Relaxed structures: Mg3P2

One point defect at a time was put into Mg3P2: Mg vacancy (6-fold site); Mg vacancy (4-fold site); P interstitial. The perfect cell has 30 atoms. Its lattice was held, and the atoms relaxed.

A neutral Mg vacancy (6-fold site) in Mg3P2 (P-3m1), 30-atom cell, spin-polarized, relaxed in PBEsol (VASP):
{"group": "P-31m", "cell": {"a": 7.165, "c": 12.962}, "sites": [["Mg", "1b", 0, 0, 0.5], ["Mg", "2c", "1/3", "2/3", 0], ["Mg", "2d", "1/3", "2/3", 0.5], ["Mg", "6k", 0, 0.3087, 0.1658], ["Mg", "6k", 0, 0.3448, 0.6809], ["P", "6k", 0, 0.3258, 0.3833], ["P", "6k", 0, 0.3552, 0.8842]]}

A neutral Mg vacancy (4-fold site) in Mg3P2 (P-3m1), 30-atom cell, relaxed in PBEsol (VASP):
{"group": "P31m", "cell": {"a": 7.165, "c": 12.962}, "sites": [["Mg", "1a", 0, 0, 0.6708], ["Mg", "2b", "1/3", "2/3", 0.1733], ["Mg", "2b", "1/3", "2/3", 0.6795], ["Mg", "3c", 0, 0.3075, 0.3138], ["Mg", "3c", 0, 0.3353, 0.8267], ["Mg", "3c", 0, 0.6512, 0.4958], ["Mg", "3c", 0, 0.6847, 0.0098], ["P", "1a", 0, 0, 0.4104], ["P", "1a", 0, 0, 0.879], ["P", "2b", "1/3", "2/3", 0.3776], ["P", "2b", "1/3", "2/3", 0.8871], ["P", "3c", 0, 0.3325, 0.1124], ["P", "3c", 0, 0.3373, 0.6171]]}

A neutral P interstitial in Mg3P2 (P-3m1), 30-atom cell, spin-polarized, relaxed in PBEsol (VASP):
31
Lattice="6.2049 3.5824 0 6.2049 -3.5824 0 0 0 -12.9616" pbc="T T T"
P 4.024 -2.286 -11.625
P 8.126 -2.346 -11.625
P 6.061 1.274 -11.555
Mg 10.171 -1.098 -10.878
Mg 6.102 -1.107 -10.805
Mg 8.144 2.429 -10.805
Mg 8.074 -2.378 -9.008
Mg 4.026 -2.225 -9.008
Mg 5.999 1.31 -8.888
P 9.951 -0.972 -8.353
P 6.082 -1.114 -8.142
P 8.139 2.45 -8.142
Mg 6.323 -3.171 -6.562
Mg 3.837 -0.312 -6.562
Mg 8.172 0.055 -6.562
P 5.068 1.848 -6.576
P 8.217 -2.344 -4.984
P 10.273 1.216 -4.984
P 6.395 1.081 -4.773
Mg 4.155 2.375 -4.243
Mg 6.125 -1.25 -4.119
Mg 2.074 -1.101 -4.119
Mg 8.212 -2.324 -2.323
Mg 10.253 1.211 -2.323
Mg 6.185 1.202 -2.249
P 10.295 -1.17 -1.571
P 6.126 -1.192 -1.501
P 2.025 -1.132 -1.501
Mg 6.116 -3.519 -0.083
Mg 4.035 0.041 -0.083
Mg 8.178 0.052 -0.083
